Relaxed structures: Ti3Mo13

One point defect at a time was put into Ti3Mo13: Mo-on-Ti antisite (next to 11 Mo and 3 Ti); Mo vacancy (site 1 of 7); Mo vacancy (site 4 of 7). The perfect cell has 32 atoms. Its lattice was held, and the atoms relaxed.

A neutral Mo-on-Ti antisite (next to 11 Mo and 3 Ti) in Ti3Mo13 (Amm2), 32-atom cell, relaxed in r2SCAN (doubtful: the result may have an error that comes from the set-up or the analysis):
32
Lattice="0 -8.8893 0 6.3011 -4.4447 4.4627 -6.3011 4.4447 4.4627" pbc="T T T"
Mo 1.585 -8.889 2.217
Mo -0.004 -6.688 2.194
Ti -1.571 -4.445 2.181
Ti 1.591 -4.445 2.184
Mo -0.004 -2.201 2.194
Mo -1.578 0 2.211
Mo 4.723 -11.107 4.435
Mo 0.008 -8.889 4.429
Mo 3.138 -8.889 4.419
Mo -1.578 -6.67 4.435
Mo 1.581 -6.662 4.427
Mo 4.723 -6.672 4.435
Mo -3.159 -4.445 4.426
Mo 3.152 -4.445 4.448
Mo -4.721 -2.211 4.445
Mo -1.578 -2.219 4.435
Mo 1.581 -2.227 4.427
Mo -3.147 0 4.39
Mo -4.721 2.211 4.445
Ti -0.004 -4.445 4.473
Ti -1.607 0 6.647
Mo 1.579 -8.889 6.659
Mo 0.006 -6.67 6.659
Mo 3.142 -6.673 6.655
Mo -3.149 -6.649 6.655
Mo -1.581 -4.445 6.678
Mo 1.584 -4.445 6.68
Mo -3.149 -2.241 6.655
Mo 0.006 -2.219 6.659
Mo 3.142 -2.216 6.655
Ti 0.015 -8.889 8.903
Mo -0.005 -4.445 8.871

A neutral Mo-on-Ti antisite (next to 11 Mo and 3 Ti) in Ti3Mo13 (Amm2), 32-atom cell, relaxed in PBEsol (doubtful: the result may have an error that comes from the set-up or the analysis):
32
Lattice="0 -8.8268 0 6.2552 -4.4134 4.4312 -6.2552 4.4134 4.4312" pbc="T T T"
Mo 1.572 -8.827 2.198
Mo -0.003 -6.635 2.18
Ti -1.56 -4.413 2.168
Ti 1.578 -4.413 2.17
Mo -0.003 -2.192 2.18
Mo -1.565 0 2.193
Mo 4.69 -11.032 4.402
Mo 0.005 -8.827 4.4
Mo 3.117 -8.827 4.39
Mo -1.566 -6.621 4.403
Mo 1.568 -6.613 4.396
Mo 4.69 -6.622 4.402
Mo -3.133 -4.413 4.393
Ti -0.004 -4.413 4.437
Mo 3.13 -4.413 4.411
Mo -4.689 -2.198 4.412
Mo -1.566 -2.206 4.403
Mo 1.568 -2.213 4.396
Mo -3.125 0 4.364
Mo -4.689 2.198 4.412
Mo 3.122 -11.026 6.609
Mo 1.565 -8.827 6.614
Mo -3.125 -6.607 6.609
Mo 0.004 -6.625 6.613
Mo 3.122 -6.628 6.609
Mo -1.568 -4.413 6.627
Mo 1.57 -4.413 6.63
Mo -3.125 -2.219 6.609
Mo 0.004 -2.201 6.613
Ti -1.591 0 6.602
Ti 0.012 -8.827 8.839
Mo -0.004 -4.413 8.813

A neutral Mo vacancy (site 1 of 7) in Ti3Mo13 (Amm2), 32-atom cell, relaxed in r2SCAN:
{"group": "Imm2", "cell": {"a": 8.889, "b": 12.602, "c": 8.925}, "sites": [["Mo", "2b", 0, 0.5, 0.5042], ["Mo", "4c", 0.2457, 0.5, 0.7542], ["Mo", "4c", 0.2459, 0, 0.7513], ["Mo", "4d", 0, 0.1251, 0.7497], ["Mo", "4d", 0, 0.2495, 0.0013], ["Mo", "4d", 0, 0.2495, 0.5088], ["Mo", "4d", 0, 0.3736, 0.7515], ["Mo", "8e", 0.2483, 0.1239, 0.5029], ["Mo", "8e", 0.2496, 0.1258, 0.0027], ["Mo", "8e", 0.2498, 0.25, 0.7548], ["Ti", "2a", 0, 0, 0.0004], ["Ti", "2b", 0, 0.5, 0.0005], ["Ti", "4d", 0, 0.1237, 0.2612], ["Ti", "4d", 0, 0.3723, 0.2543]]}

A neutral Mo vacancy (site 1 of 7) in Ti3Mo13 (Amm2), 32-atom cell, relaxed in PBEsol:
{"group": "Imm2", "cell": {"a": 8.827, "b": 12.51, "c": 8.862}, "sites": [["Mo", "2b", 0, 0.5, 0.5037], ["Mo", "4c", 0.2464, 0, 0.7513], ["Mo", "4c", 0.2465, 0.5, 0.7542], ["Mo", "4d", 0, 0.125, 0.7501], ["Mo", "4d", 0, 0.2495, 0.0016], ["Mo", "4d", 0, 0.2496, 0.508], ["Mo", "4d", 0, 0.3739, 0.7517], ["Mo", "8e", 0.2482, 0.1238, 0.5031], ["Mo", "8e", 0.2495, 0.1256, 0.0029], ["Mo", "8e", 0.2499, 0.25, 0.2545], ["Ti", "2a", 0, 0, 0.0007], ["Ti", "2b", 0, 0.5, 0.001], ["Ti", "4d", 0, 0.1236, 0.2611], ["Ti", "4d", 0, 0.3725, 0.2539]]}

A neutral Mo vacancy (site 4 of 7) in Ti3Mo13 (Amm2), 32-atom cell, relaxed in r2SCAN:
31
Lattice="0 -8.8893 0 6.3011 -4.4447 4.4627 -6.3011 4.4447 4.4627" pbc="T T T"
Ti 0.065 -8.889 0.093
Mo 0.019 -6.706 2.194
Ti -1.596 -4.445 2.178
Ti 1.592 -4.445 2.188
Mo 0.019 -2.183 2.194
Mo -1.592 0 2.228
Mo 4.723 -11.113 4.433
Mo 0.027 -8.889 4.371
Mo 3.127 -8.889 4.369
Mo -1.576 -6.667 4.44
Mo 1.582 -6.684 4.423
Mo 4.723 -6.665 4.433
Mo 3.174 -4.445 4.426
Mo -4.713 -2.204 4.434
Mo -1.576 -2.222 4.44
Mo 1.582 -2.205 4.423
Mo -3.136 0 4.409
Mo -4.713 2.204 4.434
Mo -3.168 -4.445 4.464
Ti -0.018 -4.445 4.451
Ti 1.584 -8.889 6.647
Mo -3.191 -6.618 6.646
Mo -3.191 -2.271 6.646
Mo 3.159 -11.112 6.651
Mo -0.016 -6.668 6.657
Mo 3.159 -6.667 6.651
Mo -1.604 -4.445 6.681
Mo 1.58 -4.445 6.673
Mo -0.016 -2.221 6.657
Ti -1.577 0 6.662
Mo -0.013 -4.445 8.885

A neutral Mo vacancy (site 4 of 7) in Ti3Mo13 (Amm2), 32-atom cell, relaxed in PBEsol:
31
Lattice="0 -8.8268 0 6.2552 -4.4134 4.4312 -6.2552 4.4134 4.4312" pbc="T T T"
Ti 0.064 -8.827 0.093
Mo 0.017 -6.654 2.178
Ti -1.583 -4.413 2.164
Ti 1.578 -4.413 2.175
Mo 0.017 -2.172 2.178
Mo -1.582 0 2.21
Mo 0.025 -8.827 4.346
Mo 3.106 -8.827 4.342
Mo 4.689 -11.035 4.401
Mo -1.563 -6.619 4.408
Mo 1.568 -6.635 4.391
Mo 4.689 -6.618 4.401
Mo -3.145 -4.413 4.427
Ti -0.016 -4.413 4.416
Mo 3.15 -4.413 4.39
Mo -4.68 -2.191 4.403
Mo -1.563 -2.208 4.408
Mo 1.568 -2.191 4.391
Mo -3.115 0 4.382
Mo -4.68 2.191 4.403
Mo 3.135 -11.029 6.605
Ti 1.571 -8.827 6.602
Mo -3.165 -6.576 6.601
Mo -0.014 -6.627 6.611
Mo 3.135 -6.624 6.605
Mo -1.585 -4.413 6.63
Mo 1.567 -4.413 6.622
Mo -3.165 -2.251 6.601
Mo -0.014 -2.2 6.611
Ti -1.567 0 6.614
Mo -0.012 -4.413 8.825
